Computed properties of Cd4SnTe5 (Immm)

Cd4SnTe5 was derived from Pb4SnTe5 (Immm; itself made from PbTe by substitution) by replacing Pb by Cd.

How was it computed?
The geometry is from r2SCAN (500 eV cutoff) under symmetry constraints. Values from PBEsol and the machine-learned potential PET-OMAD-S follow a separate relaxation.

Computing times, on virtual CPUs of a shared AMD EPYC server
Method | k-points | One run
r2SCAN | 7×7×7 | 88 s on 2 CPUs
PBEsol | 7×7×7 | 2 min on 1 CPU
r2SCAN+SOC | 7×7×7 | 1.8 min on 6 CPUs
HSE06 | 7×7×7 | 72 s on 16 CPUs
PET-OMAD-S | n/a | under 1 s on 1 CPU
One run is the wall time to compute the 10-atom cell from scratch, at fixed geometry with those k-points, plus any analysis of its bands, orbitals and charges, which differs between methods.

A machine-learned potential finds that this structure, once disturbed, distorts and gains at least 19 meV per atom. The density of states is a broadened average over interpolated bands, and can be 20% or more from the value at the Fermi level itself.

Where are the atoms?
The crystal is orthorhombic (Immm). Its primitive cell in extended XYZ format, in Å:
10
Lattice="-4.3363 0 0 0 6.1282 0 2.1681 -3.0641 -10.8173" pbc="T T T"
Sn -2.168 0 0
Te -2.168 3.064 -8.591
Te 0 0 -6.496
Te -2.168 3.064 -4.322
Te 0 0 -2.227
Te -2.168 3.064 0
Cd -2.168 0 -8.642
Cd 0 3.064 -6.414
Cd -2.168 0 -4.404
Cd 0 3.064 -2.175

What is known of its stability?
At 0 K, r2SCAN finds no imaginary vibration at the zone centre.

What does the calculation predict?
Property | r2SCAN | PBEsol | PET-OMAD-S
Formation energy (eV/atom) | −0.390 | −0.286 | −0.279
Volume per atom (Å³) | 28.75 | 27.61 | 27.60
Bulk modulus (GPa) | n/a | 55 | 50
Density of states at E_F (states/eV per atom) | 0.16 | 0.18 | n/a
Shear modulus (GPa) | n/a | 27 | 23
Debye temperature from elasticity (K) | n/a | 211 | 195
Highest phonon at Γ (cm⁻¹) | 129 | 129 | 123

It has no band gap in r2SCAN. It has none in HSE06 either.